CdZnMo2O8 (P2)

CdZnMo2O8 was modelled from CdZnW2O8 (P2; itself made from ZnWO4 by substitution) by replacing W by Mo.

VASP relaxed the cell in PBEsol, with PBE PAW potentials (O, Zn, Mo_sv, Cd), a 520 eV cutoff, Gaussian smearing of 0.02 eV. That geometry also served for the hybrid PBE0@PBE (GPAW). A copy was also relaxed with the machine-learned potential PET-MAD-S 1.6.

Computing times, on virtual CPUs of a shared server
Method | k-points | One run
PBEsol (VASP) | 5×5×5 | not given
MS2 (GPAW) | 5×5×5 | 8.3 min on 8 CPUs
PBE0@PBE (GPAW) | 3×3×3 | 3.8 min on 4 CPUs
PET-MAD-S 1.6 | n/a | under 1 s on 1 CPU
One run is the wall time to compute the 12-atom cell from scratch, at fixed geometry with those k-points, plus any analysis of its bands, orbitals and charges, which differs between methods.

The PBE0@PBE k-mesh misses a band edge, which was reached by a step of 0.20 eV along the PBEsol bands.

The crystal is monoclinic, P2 (No. 3), with a = 4.839 Å, b = 5.847 Å, c = 4.949 Å, β = 90.5°. Its sites are O 2e (0.220, 0.107, 0.195), 2e (0.198, 0.908, 0.694), 2e (0.250, 0.367, 0.661), 2e (0.248, 0.624, 0.130); Zn 1c (1/2, 0.299, 0); Cd 1d (1/2, 0.685, 1/2); Mo 1b (0, 0.187, 1/2), 1a (0, 0.819, 0). Zn has 6 O at 2.01 to 2.35 Å; Cd has 6 O at 2.18 to 2.36 Å; Mo has 6 O at 1.77 to 2.21 Å.

Band gap (eV): PBEsol gives 2.25, PBE0@PBE gives 4.72
Formation energy (eV/atom): PBEsol gives −1.830
Volume per atom (Å³): PBEsol gives 11.67, PET-MAD-S 1.6 gives 11.70
Harmonic-mean electron mass (m_e): PBEsol gives 1.486

In PBEsol the gap is nearly direct; the valence edge is mainly O p; the conduction edge is mainly Mo d.

At 0 K, PET-MAD-S 1.6 finds it unstable against strain.